Relaxed structures: Sr5Ge3

In Sr5Ge3, one Ge atom in 12 (8-fold site) was replaced by Si, Ga or In. All runs used one cell of 32 atoms, in which the atoms and the lattice relaxed.

Sr5Ge3 (I4/mcm), relaxed in r2SCAN:
{"group": "I4/mcm", "cell": {"a": 8.153, "c": 15.82}, "sites": [["Ge", "4a", 0, 0, 0.25], ["Ge", "8h", 0.1129, 0.3871, 0], ["Sr", "4c", 0, 0, 0], ["Sr", "16l", 0.1796, 0.3204, 0.3605]]}

Si substituting for Ge (8-fold site) in Sr5Ge3 (I4/mcm), 1 in 12, relaxed in r2SCAN:
{"group": "C222", "cell": {"a": 11.528, "b": 15.809, "c": 11.527}, "sites": [["Ge", "2b", 0, 0.5, 0], ["Ge", "2c", 0, 0.5, 0.5], ["Ge", "2d", 0, 0, 0.5], ["Ge", "4k", 0.25, 0.25, 0.137], ["Ge", "4k", 0.25, 0.25, 0.3628], ["Ge", "8l", 0.1371, 0.2499, 0.75], ["Si", "2a", 0, 0, 0], ["Sr", "4g", 0, 0.2496, 0], ["Sr", "4h", 0, 0.2493, 0.5], ["Sr", "8l", 0.0702, 0.3894, 0.25], ["Sr", "8l", 0.0704, 0.1102, 0.2496], ["Sr", "8l", 0.2497, 0.3895, 0.5703], ["Sr", "8l", 0.2499, 0.1103, 0.9297]]}

Si substituting for Ge (8-fold site) in Sr5Ge3 (I4/mcm), 1 in 12, relaxed in PBEsol (doubtful: it relaxed to a cell whose proportions differ from the given one's by over 8%):
{"group": "C222", "cell": {"a": 11.351, "b": 15.691, "c": 11.353}, "sites": [["Ge", "2b", 0, 0.5, 0], ["Ge", "2c", 0, 0.5, 0.5], ["Ge", "2d", 0, 0, 0.5], ["Ge", "4k", 0.25, 0.25, 0.1365], ["Ge", "4k", 0.25, 0.25, 0.3632], ["Ge", "8l", 0.1367, 0.2499, 0.75], ["Si", "2a", 0, 0, 0], ["Sr", "4g", 0, 0.2498, 0], ["Sr", "4h", 0, 0.2493, 0.5], ["Sr", "8l", 0.0717, 0.3916, 0.2501], ["Sr", "8l", 0.0718, 0.1079, 0.2493], ["Sr", "8l", 0.2496, 0.108, 0.9282], ["Sr", "8l", 0.2497, 0.3917, 0.5717]]}

Ga substituting for Ge (8-fold site) in Sr5Ge3 (I4/mcm), 1 in 12, relaxed in r2SCAN:
{"group": "C222", "cell": {"a": 11.528, "b": 15.937, "c": 11.529}, "sites": [["Ga", "2a", 0, 0, 0], ["Ge", "2b", 0, 0.5, 0], ["Ge", "2c", 0, 0.5, 0.5], ["Ge", "2d", 0, 0, 0.5], ["Ge", "4k", 0.25, 0.25, 0.1386], ["Ge", "4k", 0.25, 0.25, 0.3631], ["Ge", "8l", 0.1376, 0.2511, 0.7498], ["Sr", "4g", 0, 0.2461, 0], ["Sr", "4h", 0, 0.2559, 0.5], ["Sr", "8l", 0.0697, 0.1107, 0.2542], ["Sr", "8l", 0.0719, 0.3906, 0.2478], ["Sr", "8l", 0.2462, 0.3896, 0.9295], ["Sr", "8l", 0.2477, 0.1097, 0.5718]]}

Ga substituting for Ge (8-fold site) in Sr5Ge3 (I4/mcm), 1 in 12, relaxed in PBEsol (doubtful: it relaxed to a cell whose proportions differ from the given one's by over 8%):
{"group": "C222", "cell": {"a": 11.361, "b": 15.807, "c": 11.365}, "sites": [["Ga", "2a", 0, 0, 0], ["Ge", "2b", 0, 0.5, 0], ["Ge", "2c", 0, 0.5, 0.5], ["Ge", "2d", 0, 0, 0.5], ["Ge", "4k", 0.25, 0.25, 0.1381], ["Ge", "4k", 0.25, 0.25, 0.3638], ["Ge", "8l", 0.137, 0.2511, 0.7498], ["Sr", "4g", 0, 0.2473, 0], ["Sr", "4h", 0, 0.2543, 0.5], ["Sr", "8l", 0.0709, 0.1092, 0.2535], ["Sr", "8l", 0.0729, 0.3923, 0.2485], ["Sr", "8l", 0.2468, 0.391, 0.9287], ["Sr", "8l", 0.2484, 0.1079, 0.5731]]}

In substituting for Ge (8-fold site) in Sr5Ge3 (I4/mcm), 1 in 12, relaxed in r2SCAN:
{"group": "C222", "cell": {"a": 11.567, "b": 15.979, "c": 11.569}, "sites": [["Ge", "2b", 0, 0.5, 0], ["Ge", "2c", 0, 0.5, 0.5], ["Ge", "2d", 0, 0, 0.5], ["Ge", "4k", 0.25, 0.25, 0.1392], ["Ge", "4k", 0.25, 0.25, 0.3638], ["Ge", "8l", 0.1375, 0.2513, 0.7492], ["In", "2a", 0, 0, 0], ["Sr", "4g", 0, 0.2406, 0], ["Sr", "4h", 0, 0.2613, 0.5], ["Sr", "8l", 0.0695, 0.1121, 0.2594], ["Sr", "8l", 0.0722, 0.3903, 0.2459], ["Sr", "8l", 0.2411, 0.3881, 0.9295], ["Sr", "8l", 0.2458, 0.11, 0.5723]]}

In substituting for Ge (8-fold site) in Sr5Ge3 (I4/mcm), 1 in 12, relaxed in PBEsol (doubtful: it relaxed to a cell whose proportions differ from the given one's by over 8%):
{"group": "C222", "cell": {"a": 11.396, "b": 15.859, "c": 11.4}, "sites": [["Ge", "2b", 0, 0.5, 0], ["Ge", "2c", 0, 0.5, 0.5], ["Ge", "2d", 0, 0, 0.5], ["Ge", "4k", 0.25, 0.25, 0.1385], ["Ge", "4k", 0.25, 0.25, 0.3642], ["Ge", "8l", 0.137, 0.251, 0.7492], ["In", "2a", 0, 0, 0], ["Sr", "4g", 0, 0.2415, 0], ["Sr", "4h", 0, 0.2583, 0.5], ["Sr", "8l", 0.0715, 0.1102, 0.2582], ["Sr", "8l", 0.0727, 0.3916, 0.2466], ["Sr", "8l", 0.2416, 0.3898, 0.9282], ["Sr", "8l", 0.2471, 0.1083, 0.573]]}
